Relaxed structures: MgZn3O4

A uniaxial stress strained MgZn3O4 along [110]. Positive strain is tensile. Indices refer to the conventional cell of the ordered crystal (P-4m2). On the cubic axes of the simpler crystal in which Mg and Zn aren't told apart, [110] is of the type <100>. The atoms and the rest of the lattice relaxed, so that the only stress is the imposed one.

MgZn3O4 (P-4m2), relaxed in PBEsol:
{"group": "P-4m2", "cell": {"a": 3.232, "c": 9.028}, "sites": [["Mg", "1a", 0, 0, 0], ["O", "2g", 0, 0.5, 0.1242], ["O", "2g", 0, 0.5, 0.6249], ["Zn", "1d", 0, 0, 0.5], ["Zn", "2f", 0.5, 0.5, 0.2499]]}

MgZn3O4 (P-4m2), +1.5% uniaxial strain along [110], relaxed in PBEsol:
{"group": "C222", "cell": {"a": 4.543, "b": 4.64, "c": 8.966}, "sites": [["Mg", "2a", 0, 0, 0], ["O", "4k", 0.25, 0.25, 0.3751], ["O", "4k", 0.25, 0.25, 0.8758], ["Zn", "2d", 0, 0, 0.5], ["Zn", "4j", 0, 0.5, 0.2499]]}

MgZn3O4 (P-4m2), +3% uniaxial strain along [110], relaxed in PBEsol:
{"group": "C222", "cell": {"a": 4.516, "b": 4.709, "c": 8.905}, "sites": [["Mg", "2a", 0, 0, 0], ["O", "4k", 0.25, 0.25, 0.3751], ["O", "4k", 0.25, 0.25, 0.8757], ["Zn", "2d", 0, 0, 0.5], ["Zn", "4j", 0, 0.5, 0.25]]}

MgZn3O4 (P-4m2), +4.5% uniaxial strain along [110], relaxed in PBEsol:
{"group": "C222", "cell": {"a": 4.488, "b": 4.777, "c": 8.846}, "sites": [["Mg", "2a", 0, 0, 0], ["O", "4k", 0.25, 0.25, 0.3752], ["O", "4k", 0.25, 0.25, 0.8756], ["Zn", "2d", 0, 0, 0.5], ["Zn", "4j", 0, 0.5, 0.25]]}

MgZn3O4 (P-4m2), +4.5% uniaxial strain along [110], other dimensions held, relaxed in PBEsol:
{"group": "C222", "cell": {"a": 4.571, "b": 4.777, "c": 9.028}, "sites": [["Mg", "2a", 0, 0, 0], ["O", "4k", 0.25, 0.25, 0.3753], ["O", "4k", 0.25, 0.25, 0.8752], ["Zn", "2d", 0, 0, 0.5], ["Zn", "4j", 0, 0.5, 0.2504]]}
